Triclinic K3ZnF6 from first principles

The starting structure is a calculated one from the Alexandria database (agm002269895).

Structure relaxed by r2SCAN in a DFT program. Relaxed separately: the hybrid HSE06 and PBEsol.

Computing times, on virtual CPUs of a shared AMD EPYC server
Method | k-points | One run
r2SCAN | 6×6×6 | 1.7 min on 1 CPU
PBEsol | 6×6×6 | 59 s on 1 CPU
r2SCAN+D3(BJ) | 6×6×6 | 84 s on 1 CPU
HSE03 | 6×6×6 | 68 s on 6 CPUs
HSE06 | 6×6×6 | 64 s on 6 CPUs
One run is the wall time to compute the 10-atom cell from scratch, at fixed geometry with those k-points, plus any analysis of its bands, orbitals and charges, which differs between methods.

HSE06 tends to make a metal's bands too wide and its moments too large, so a GGA is often nearer to measurement. The density of states is a broadened average over interpolated bands, and can be 20% or more from the value at the Fermi level itself. A review of the runs doubts the band gap and density of states, as a missing or small moment may come from starting with too little spin, or none.

Property | Method and value
Formation energy (eV/atom) | r2SCAN gives −2.596, HSE06 gives −2.373, PBEsol gives −2.385
Volume per atom (Å³) | r2SCAN gives 16.29, HSE06 gives 16.78, PBEsol gives 16.34
Bulk modulus (GPa) | HSE06 gives 35, PBEsol gives 35
Density of states at E_F (states/eV per atom) | r2SCAN gives 1.01, HSE06 gives 0.55, PBEsol gives 1.01
Shear modulus (GPa) | HSE06 gives 12, PBEsol gives 7
Debye temperature from elasticity (K) | HSE06 gives 269, PBEsol gives 202

It has no band gap in r2SCAN, and the states at the Fermi level are mainly F p and Zn d. It has none in HSE03 or HSE06 either.

At 0 K, r2SCAN finds no imaginary vibration at the zone centre, though the machine-learned potential PET-MAD-S 1.6 finds it unstable, with imaginary vibration in a supercell of 80 atoms (down to 38i cm⁻¹).

data_K3ZnF6
_symmetry_space_group_name_H-M 'P-1'
_symmetry_Int_Tables_number 2
_cell_length_a 5.982
_cell_length_b 6
_cell_length_c 6.248
_cell_angle_alpha 62.01
_cell_angle_beta 61.54
_cell_angle_gamma 60.18
loop_
_atom_site_label
_atom_site_fract_x
_atom_site_fract_y
_atom_site_fract_z
F1 0.7664 0.2123 0.3522
F2 0.3806 0.6953 0.1979
F3 0.2351 0.3258 0.6638
K1 0 0 0
K2 0.2489 0.2466 0.2692
Zn1 0.5 0.5 0.5